MgCdZn2Te3Se (Cm)

This crystal was derived from MgCdZn2Te4 (I-42m) by replacing 25% of the Te by Se in an ordered pattern.

r2SCAN: meta-GGA DFT (our DFT code), gave the structure
HSE06: hybrid DFT (VASP), at the r2SCAN geometry
PBEsol: plane-wave DFT (our DFT code), relaxed for itself

Computing times, on virtual CPUs of a shared AMD EPYC server
Method | k-points | One run
r2SCAN (our DFT code) | 6×6×6 | 3.4 min on 1 CPU
PBEsol (our DFT code) | 6×6×6 | 2.1 min on 1 CPU
MGGAC (VASP) | 6×6×6 | not given
HSE06 (VASP) | 3×3×3 | not given
One run is the wall time to compute the 8-atom cell from scratch, at fixed geometry with those k-points, plus any analysis of its bands, orbitals and charges, which differs between methods.

Spin-orbit coupling is left out of the properties listed below, though the crystal holds Te.

The crystal is monoclinic (Cm). Its primitive cell in POSCAR format:
MgCdZn2Te3Se
1.0
-3.0955 3.0955 6.2526
3.0933 -3.0933 6.2505
3.0759 3.0737 -6.2515
Mg Zn Cd Se Te
1 2 1 1 3
Direct
0.9915 0.0225 0
0.2358 0.7334 0.4774
0.7584 0.2561 0.5226
0.5149 0.492 0
0.8879 0.3812 0
0.6211 0.6197 0.5097
0.379 0.8851 0
0.1114 0.11 0.4903

Mg has 1 Se at 2.57 and 3 Te at 2.77 to 2.78 Å; Zn has 1 Se at 2.50 and 3 Te at 2.65 to 2.68 Å; Cd has 1 Se at 2.68 and 3 Te at 2.81 to 2.82 Å.

Band gap (eV): r2SCAN gives 1.69, HSE06 gives 2.07, PBEsol gives 1.12
Formation energy (eV/atom): r2SCAN gives −0.737, PBEsol gives −0.549
Volume per atom (Å³): r2SCAN gives 29.74, PBEsol gives 29.10
Mean static permittivity: r2SCAN gives 9.7
Harmonic-mean electron mass (m_e): r2SCAN gives 0.137

In r2SCAN the gap is direct; the valence edge is mainly Te p; the conduction edge is mainly Zn s and Te s.

At 0 K, r2SCAN finds no imaginary vibration at the zone centre. Its r2SCAN energy of mixing from MgCdZn2Te4 and MgCdZn2Se4 in the I-42m structure is +10 meV/atom.